Ir3InAl2 (P4/mmm)

Ir3InAl2 was modelled from Ni3InAl2 (P4/mmm) by replacing Ni by Ir.

Method
r2SCAN: meta-GGA DFT (our DFT code), gave the structure
HSE06: hybrid DFT (our DFT code), relaxed for itself

Computing times, on virtual CPUs of a shared Intel Xeon server
Method | k-points | One run
r2SCAN (our DFT code) | 13×13×4 | 74 s on 1 CPU
SCAN+rVV10 (VASP) | 13×13×4 | not given
r2SCAN+rVV10 (our DFT code) | 13×13×4 | 42 s on 1 CPU
HSE12s (our DFT code) | 11×11×3 | 64 s on 4 CPUs
HSE06 (our DFT code) | 11×11×3 | 61 s on 4 CPUs
One run is the wall time to compute the 6-atom cell from scratch, at fixed geometry with those k-points, plus any analysis of its bands, orbitals and charges, which differs between methods.

The plasma energy is the unscreened one, from the bands' slopes on the Fermi surface, which was sampled on a fine grid of its own, and not on the k-mesh. It is not the plasmon's energy, which is shifted by transitions between bands. Among metals that have been measured, Drude fits to optical data mostly come within 10% of such values for simple and noble metals. They are up to about 40% lower for transition metals and their compounds, and lower still for strongly correlated ones. The mean over directions is a root mean square. Spin-orbit coupling can matter with Ir: in tests on metals with 5d elements, it lowered the plasma energy by 5% typically and 17% at most. The resistivity is only the part that phonons cause in a perfect, ordered crystal, by the Boltzmann equation with harmonic phonons and no thermal expansion. In tests, half of 74 compounds measured 1.1 to 2 times r2SCAN's value, or 1.2 to 2.1 times PBEsol's, in part from their defects. A quarter measured more, carbides often several times as much, and a few about a third less than was computed. Spin-orbit coupling is left out, and can matter with Ir: in tests with Ta, W, Re, Ir and Pt, leaving it out put the resistivity 4 to 36% low. The mean over directions is the inverse of the mean conductivity, and is near a polycrystal's value. HSE06 tends to make a metal's bands too wide and its moments too large, so a GGA is often nearer to measurement.

Structure
The crystal is tetragonal, P4/mmm (No. 123), with a = 2.978 Å, c = 9.853 Å. Its sites are Al 2h (1/2, 1/2, 0.157); Ir 1a (0, 0, 0), 2g (0, 0, 0.304); In 1d (1/2, 1/2, 1/2).

Stability
At 0 K, r2SCAN finds no imaginary vibration in a supercell of 192 atoms.

Properties
Property | Method and value
Formation energy (eV/atom) | r2SCAN gives −0.743, HSE06 gives −0.855
Volume per atom (Å³) | r2SCAN gives 14.56, HSE06 gives 14.44
Resistivity from phonons at 300 K (mean over directions), in μΩ cm | r2SCAN gives 5.32
Drude plasma energy (mean over directions), in eV | r2SCAN gives 5.52

It has no band gap in r2SCAN, and the states at the Fermi level are mainly Ir d. It has none in HSE12s or HSE06 either.